Relaxed structures: Hf8C4N3

In Hf8C4N3, one Hf atom in 16 (next to 4 C and 1 N) was replaced by Ti, Zr or Nb. All runs used one cell of 30 atoms, in which the atoms and the lattice relaxed.

Ti substituting for Hf (next to 4 C and 1 N) in Hf8C4N3 (C2/m), 1 in 16, relaxed in r2SCAN:
30
Lattice="0.0076 -4.5653 4.5774 0.0076 4.5653 4.5774 -9.1454 0 -0.0015" pbc="T T T"
Hf -6.908 0 -0.001
C -0.005 0 -0.001
Hf -0.009 0 2.241
Hf -6.853 -2.262 2.288
N -4.564 -2.282 2.288
N -0.004 -2.281 2.288
C -6.851 0 2.287
N -2.28 0 2.308
Hf -6.853 2.262 2.288
N -4.564 2.282 2.288
N -0.004 2.281 2.288
Hf -4.552 0 2.354
C -6.848 -2.284 4.577
Hf -0.002 -2.318 4.577
Hf -4.552 -2.23 4.577
C -2.274 -2.243 4.576
Hf -6.8 0 4.578
C -4.537 0 4.58
Ti -2.384 0 4.602
Hf -4.552 2.23 4.577
C -2.274 2.243 4.576
C -6.848 2.284 4.577
Hf -0.002 2.318 4.577
Hf -4.544 0 6.803
C -2.271 0 6.827
Hf -2.276 -2.272 6.864
N -6.843 0 6.867
Hf -0.001 0 6.913
Hf -2.276 2.272 6.864
Hf -2.237 0 9.142

Ti substituting for Hf (next to 4 C and 1 N) in Hf8C4N3 (C2/m), 1 in 16, relaxed in PBEsol:
30
Lattice="0.007 -4.5371 4.547 0.007 4.5371 4.547 -9.0916 0 -0.0003" pbc="T T T"
Hf -6.866 0 -0.001
C -0.006 0 -0.001
Hf -0.009 0 2.228
Hf -6.813 -2.253 2.274
N -4.537 -2.268 2.274
N -0.003 -2.268 2.273
C -6.812 0 2.273
Hf -4.526 0 2.337
N -2.267 0 2.298
Hf -6.813 2.253 2.274
N -4.537 2.268 2.274
N -0.003 2.268 2.273
C -6.809 -2.269 4.547
Hf -0.001 -2.303 4.547
Hf -4.527 -2.218 4.547
C -2.262 -2.226 4.546
Hf -6.759 0 4.549
C -4.51 0 4.55
Hf -4.527 2.218 4.547
C -2.262 2.226 4.546
C -6.809 2.269 4.547
Hf -0.001 2.303 4.547
Ti -2.372 0 4.567
Hf -2.263 -2.262 6.819
N -6.805 0 6.822
Hf -4.521 0 6.76
C -2.26 0 6.779
Hf -2.263 2.262 6.819
Hf 0 0 6.866
Hf -2.225 0 9.083

Zr substituting for Hf (next to 4 C and 1 N) in Hf8C4N3 (C2/m), 1 in 16, relaxed in r2SCAN:
30
Lattice="0.0079 -4.5978 4.6024 0.0079 4.5978 4.6024 -9.1545 0 -0.0022" pbc="T T T"
C -9.152 0 -0.002
Hf -6.9 0 -0.001
Hf -2.251 0 0.001
Hf -9.146 0 2.235
N -9.149 -2.299 2.299
Hf -6.862 -2.277 2.3
N -4.573 -2.299 2.3
C -6.862 0 2.299
N -2.286 0 2.279
N -9.149 2.299 2.299
Hf -6.862 2.277 2.3
N -4.573 2.299 2.3
Hf -4.576 0 2.365
Hf -9.145 -2.355 4.6
C -6.859 -2.3 4.601
C -2.282 -2.315 4.603
Hf -4.57 -2.243 4.602
Hf -6.828 0 4.601
C -4.584 0 4.602
Zr -2.305 0 4.6
Hf -4.57 2.243 4.602
C -6.859 2.3 4.601
C -2.282 2.315 4.603
Hf -9.145 2.355 4.6
Hf -4.562 0 6.838
Hf -2.275 -2.277 6.903
N -6.855 0 6.903
C -2.277 0 6.917
Hf -2.275 2.277 6.903
Hf 0.01 0 6.968

Zr substituting for Hf (next to 4 C and 1 N) in Hf8C4N3 (C2/m), 1 in 16, relaxed in PBEsol:
30
Lattice="0.0073 -4.5679 4.5716 0.0073 4.5679 4.5716 -9.1022 0 -0.001" pbc="T T T"
C -9.1 0 -0.001
Hf -6.862 0 -0.001
Hf -2.238 0 0.002
Hf -9.096 0 2.222
N -9.097 -2.284 2.285
Hf -6.823 -2.267 2.285
N -4.548 -2.284 2.285
C -6.823 0 2.285
Hf -4.549 0 2.348
N -2.272 0 2.267
N -9.097 2.284 2.285
Hf -6.823 2.267 2.285
N -4.548 2.284 2.285
Hf -9.094 -2.337 4.571
C -6.82 -2.285 4.571
C -2.269 -2.298 4.573
Hf -4.544 -2.231 4.571
Hf -6.789 0 4.572
C -4.557 0 4.572
Zr -2.295 0 4.568
Hf -4.544 2.231 4.571
Hf -9.094 2.337 4.571
C -6.82 2.285 4.571
C -2.269 2.298 4.573
Hf -4.538 0 6.795
Hf -2.264 -2.267 6.857
N -6.817 0 6.857
C -2.265 0 6.869
Hf 0.01 0 6.92
Hf -2.264 2.267 6.857

Nb substituting for Hf (next to 4 C and 1 N) in Hf8C4N3 (C2/m), 1 in 16, relaxed in r2SCAN:
30
Lattice="0.0077 -4.576 4.5829 0.0077 4.576 4.5829 -9.1483 0 -0.0017" pbc="T T T"
Hf -6.909 0 -0.002
Hf -0.004 0 2.245
Hf -6.86 -2.265 2.291
N -4.562 -2.286 2.291
N -0.004 -2.286 2.291
C -6.855 0 2.29
N -2.286 0 2.281
Hf -6.86 2.265 2.291
N -4.562 2.286 2.291
N -0.004 2.286 2.291
Hf -4.56 0 2.358
C -6.853 -2.291 4.583
C -2.278 -2.27 4.584
Hf 0.005 -2.326 4.582
Hf -4.561 -2.232 4.582
Hf -6.797 0 4.585
C -4.558 0 4.587
Nb -2.359 0 4.615
Hf -4.561 2.232 4.582
C -6.853 2.291 4.583
C -2.278 2.27 4.584
Hf 0.005 2.326 4.582
Hf -4.552 0 6.812
Hf -2.271 -2.281 6.871
N -6.849 0 6.877
C -2.275 0 6.855
Hf 0.007 0 6.92
Hf -2.271 2.281 6.871
Hf -2.232 0 9.147
C 0.011 0 9.164

Nb substituting for Hf (next to 4 C and 1 N) in Hf8C4N3 (C2/m), 1 in 16, relaxed in PBEsol:
30
Lattice="0.0071 -4.5468 4.553 0.0071 4.5468 4.553 -9.0953 0 -0.0007" pbc="T T T"
Hf -0.003 0 2.23
Hf -6.821 -2.256 2.276
N -4.536 -2.272 2.276
N -0.004 -2.272 2.275
C -6.816 0 2.276
Hf -4.534 0 2.34
N -2.271 0 2.275
Hf -6.821 2.256 2.276
N -4.536 2.272 2.276
N -0.004 2.272 2.275
C -6.814 -2.276 4.553
C -2.264 -2.252 4.554
Hf 0.005 -2.311 4.552
Hf -4.536 -2.221 4.553
Hf -6.756 0 4.556
C -4.53 0 4.557
Nb -2.35 0 4.58
Hf -4.536 2.221 4.553
C -6.814 2.276 4.553
C -2.264 2.252 4.554
Hf 0.005 2.311 4.552
Hf -2.258 -2.269 6.827
N -6.81 0 6.832
Hf -4.529 0 6.771
C -2.262 0 6.807
Hf -2.258 2.269 6.827
Hf 0.008 0 6.875
Hf -6.854 0 9.104
Hf -2.221 0 9.09
C 0.01 0 9.104
